Tetragonal LiAgB2Te4 from first principles

This crystal was modelled from CuBS2 (I-42d) by replacing Cu by Li, then replacing 50% of the Li by Ag in an ordered pattern, then replacing S by Te.

HSE06: hybrid DFT (our DFT code), gave the structure
r2SCAN: meta-GGA DFT (our DFT code), relaxed for itself
MACE-MPA-0: machine-learned potential, relaxed for itself
revTPSS: meta-GGA DFT (VASP), relaxed for itself

Computing times, on virtual CPUs of a shared AMD EPYC server
Method | k-points | One run
HSE06 (our DFT code) | 4×4×4 | 98 s on 2 CPUs
r2SCAN (our DFT code) | 6×6×6 | 95 s on 1 CPU
revTPSS (VASP) | 6×6×6 | not given
DD-r2SCANH (our DFT code) | 3×3×3 | 71 s on 1 CPU
MACE-MPA-0 | n/a | under 1 s on 1 CPU
One run is the wall time to compute the 8-atom cell from scratch, at fixed geometry with those k-points, plus any analysis of its bands, orbitals and charges, which differs between methods. One run of DD-r2SCANH (our DFT code) leaves out the run for its permittivity. Semilocal runs correct the energies, forces and stresses of HSE06 (our DFT code) for a coarse k-mesh, and a single run's time leaves them out.

Spin-orbit coupling is left out of the properties listed below, though the crystal holds Te.

The crystal is tetragonal (I-4). Its primitive cell in fractional coordinates:
a, b, c = 6.656, 6.656, 6.656 Å; α, β, γ = 125.39°, 125.39°, 80.9°
B 0.25 0.75 0.5
B 0.5 0.5 0
Te 0.5642 0.6321 0.4397
Te 0.3679 0.8076 0.9321
Te 0.1924 0.1244 0.5603
Te 0.8756 0.4358 0.0679
Ag 0.75 0.25 0.5
Li 0 0 0

Li has 4 Te at 2.73 Å; Ag has 4 Te at 2.79 Å; B has 4 Te at 2.28 to 2.29 Å.

Property | Method and value
Band gap (eV) | HSE06 gives 2.07, r2SCAN gives 1.71, revTPSS gives 1.32
Formation energy (eV/atom) | HSE06 gives −0.094, r2SCAN gives −0.071, MACE-MPA-0 gives 0.044
Volume per atom (Å³) | HSE06 gives 23.61, r2SCAN gives 23.87, MACE-MPA-0 gives 24.07, revTPSS gives 23.42
Bulk modulus (GPa) | MACE-MPA-0 gives 35
Harmonic-mean electron mass (m_e) | r2SCAN gives 0.571
Harmonic-mean hole mass (m_e) | r2SCAN gives 0.31
Shear modulus (GPa) | MACE-MPA-0 gives 4

In HSE06 the gap is direct. PBEsol in our DFT code disagrees on the harmonic-mean electron mass, giving 0.747 m_e.

At 0 K, HSE06 finds no imaginary vibration at the zone centre, though MACE-MPA-0 finds a vibration that is very soft or unstable.